Computed properties of Cs2RbWO3F3 (R3)

Cs2RbWO3F3 was built from Rb3WO3F3 (R3) by replacing 66.7% of the Rb by Cs in an ordered pattern.

How was it computed?
PBEsol: plane-wave DFT (our DFT code), gave the structure
HSE06: hybrid DFT (our DFT code), at the PBEsol geometry
PET-OMat-S: machine-learned potential, relaxed for itself

Computing times, on virtual CPUs of a shared AMD EPYC server
Method | k-points | One run
PBEsol (our DFT code) | 5×5×5 | 32 s on 1 CPU
r2SCAN (our DFT code) | 5×5×5 | 30 s on 1 CPU
HSE06 (our DFT code) | 3×3×3 | 47 s on 1 CPU
HSE06+BSE (VASP) | 4×4×4 | not given
PET-OMat-S | n/a | under 1 s on 1 CPU
One run is the wall time to compute the 10-atom cell from scratch, at fixed geometry with those k-points, plus any analysis of its bands, orbitals and charges, which differs between methods. The time of a method with +BSE in its name includes its semilocal bands and screening, but not the run whose gap it borrows.

Spin-orbit coupling is left out of the properties listed below, though the crystal holds W.

Where are the atoms?
The crystal is trigonal (R3). Its primitive cell in POSCAR format:
Cs2RbWO3F3
1.0
-1.8762 3.2496 -5.4144
3.7523 0 -5.4144
-1.8762 -3.2496 -5.4144
O F Cs Rb W
3 3 2 1 1
Direct
0.5187 0.9347 0.9514
0.9514 0.5187 0.9347
0.9347 0.9514 0.5187
0.5219 0.9295 0.5389
0.5389 0.5219 0.9295
0.9295 0.5389 0.5219
0.9969 0.9969 0.9969
0.4953 0.4953 0.4953
0.24 0.24 0.24
0.7525 0.7525 0.7525

What does the calculation predict?
Property | Method and value
Band gap (eV) | PBEsol gives 4.57, HSE06 gives 6.14
Formation energy (eV/atom) | PBEsol gives −2.586
Volume per atom (Å³) | PBEsol gives 19.81, PET-OMat-S gives 21.29
Bulk modulus (GPa) | PBEsol gives 34, PET-OMat-S gives 30
Harmonic-mean electron mass (m_e) | PBEsol gives 2.976

In PBEsol the gap is nearly direct; the valence edge is mainly O p. Excitons were added by the Bethe-Salpeter equation (HSE06+BSE, in VASP), on PBEsol bands moved rigidly to the gap of HSE06. In tests, such excitons' binding energies lay up to 35% above those of published calculations. The ions are held still. In a polar crystal their screening weakens the real binding, at times severalfold if it is well under 1 eV. The equation's k-mesh and limited bands can put its refractive index 5% off, or 10% near the absorption edge. HSE06's gap is often 1 to 3 eV too narrow in a wide-gap crystal, and about 1 eV in a thin film, which puts the excitons too low by as much, and an index up to 15% too high. In HSE06+BSE, the lowest direct exciton's binding energy is 3.04 eV, the lowest bright exciton's energy is 4.47 eV and the mean refractive index at 589 nm is 1.73. The binding energy counts from the smallest direct gap, and that exciton is dark or weak.

What is known of its stability?
At 0 K, PBEsol finds a vibration that is very soft or unstable, though r2SCAN in our DFT code finds no imaginary vibration at the zone centre. Its PBEsol energy of mixing from Rb3WO3F3 and Cs3WO3F3 in the R3 structure is −19 meV/atom.